Crystal record: RuOs3Al4 (Im-3m)

RuOs3Al4 was built from OsAl (Pm-3m) by replacing 25% of the Os by Ru in an ordered pattern.

How was it computed?
PBEsol: plane-wave DFT (VASP), gave the structure
PET-OMAD-S: machine-learned potential, relaxed for itself

Computing times, on virtual CPUs of a shared Intel Xeon server
Method | k-points | One run
PBEsol (VASP) | 8×8×8 | 60 s on 1 CPU
LAK (VASP) | 8×8×8 | 2.8 min on 1 CPU
PET-OMAD-S | n/a | under 1 s on 1 CPU
One run is the wall time to compute the 8-atom cell from scratch, at fixed geometry with those k-points, plus any analysis of its bands, orbitals and charges, which differs between methods.

The thermal expansion is from quasi-harmonic theory to first order, for the perfect crystal. Against 85 measured crystals, PBEsol's mean coefficient was typically 8% off in insulators and 12% in metals, mostly too low, and one time in ten a quarter off or more. The phonons were computed in supercells, with k-meshes of their own and a smearing of 0.3 eV. The learned potential's expansion is only a rough guide: typically 10% off PBEsol's, and at times a third or more. A metal's electrons add a small part, which the learned potential leaves out. The heat capacity is that of harmonic phonons and any free electrons at the static lattice, with the work of expansion. Against 97 measured crystals, PBEsol's heat capacity was typically 1.5% off, and one time in ten 5% or more.

Where are the atoms?
data_RuOs3Al4
_symmetry_space_group_name_H-M 'Im-3m'
_symmetry_Int_Tables_number 229
_cell_length_a 5.982
_cell_length_b 5.982
_cell_length_c 5.982
_cell_angle_alpha 90
_cell_angle_beta 90
_cell_angle_gamma 90
loop_
_atom_site_label
_atom_site_fract_x
_atom_site_fract_y
_atom_site_fract_z
Al1 0.25 0.25 0.25
Ru1 0 0 0
Os1 0 0 0.5

What does the calculation predict?
Method | Formation energy (eV/atom) | Volume per atom (Å³) | Mean linear thermal expansion coefficient at 300 K (10⁻⁶/K) | Heat capacity at constant pressure at 300 K (J/(K·mol of atoms))
PBEsol | −0.440 | 13.38 | 7.38 | 22.9
PET-OMAD-S | −0.415 | 13.34 | 7.53 | 22.5

It has no band gap in PBEsol, and the states at the Fermi level are mainly Os d and Ru d. LAK in the program VASP disagrees on the formation energy, giving −0.564 eV/atom.

What is known of its stability?
At 0 K, PBEsol finds no imaginary vibration at the zone centre.